Computed properties of Pb4MgS2Se3 (R-3m)

Pb4MgS2Se3 was built from Pb4SnS2Se3 (R-3m; itself made from Pb4SnSe5 by substitution) by replacing Sn by Mg.

Method
Structure relaxed by HSE06 in a DFT program. Relaxed separately: r2SCAN and the machine-learned potential PET-OMat-S.

Computing times, on virtual CPUs of a shared AMD EPYC server
Method | k-points | One run
HSE06 | 7×7×7 | 36 s on 16 CPUs
r2SCAN | 7×7×7 | 81 s on 1 CPU
PBE0 | 4×4×4 | 72 s on 2 CPUs
PET-OMat-S | n/a | under 1 s on 1 CPU
One run is the wall time to compute the 10-atom cell from scratch, at fixed geometry with those k-points, plus any analysis of its bands, orbitals and charges, which differs between methods. Semilocal runs correct the energies, forces and stresses of PBE0 for a coarse k-mesh, and a single run's time leaves them out.

Spin-orbit coupling is left out of the properties listed below, though the crystal holds Pb. The formation energy's elemental references include the S8 molecule.

Structure
data_Pb4MgS2Se3
_symmetry_space_group_name_H-M 'R-3m'
_symmetry_Int_Tables_number 166
_cell_length_a 4.201
_cell_length_b 4.201
_cell_length_c 51.895
_cell_angle_alpha 90
_cell_angle_beta 90
_cell_angle_gamma 120
loop_
_atom_site_label
_atom_site_fract_x
_atom_site_fract_y
_atom_site_fract_z
S1 0 0 0.0977
Se1 0 0 0.3055
Se2 0 0 0.5
Mg1 0 0 0
Pb1 0 0 0.3979
Pb2 0 0 0.2024

Properties
Property | HSE06 | r2SCAN | PET-OMat-S
Band gap (eV) | 0.81 | 0.67 | n/a
Formation energy (eV/atom) | −0.726 | −0.816 | −0.675
Volume per atom (Å³) | 26.44 | 26.53 | 26.96
Bulk modulus (GPa) | n/a | n/a | 50
Harmonic-mean electron mass (m_e) | n/a | 0.259 | n/a
Harmonic-mean hole mass (m_e) | n/a | 0.17 | n/a

In HSE06 the gap is indirect. PBE0 typically makes a semiconductor's gap 0.5 eV too wide. The hybrid PBE0 in a DFT program disagrees on the band gap, giving 1.38 eV. PBEsol in a DFT program disagrees on the band gap, giving 0.22 eV.

Stability
At 0 K, PBEsol in a DFT program finds no imaginary vibration at the zone centre.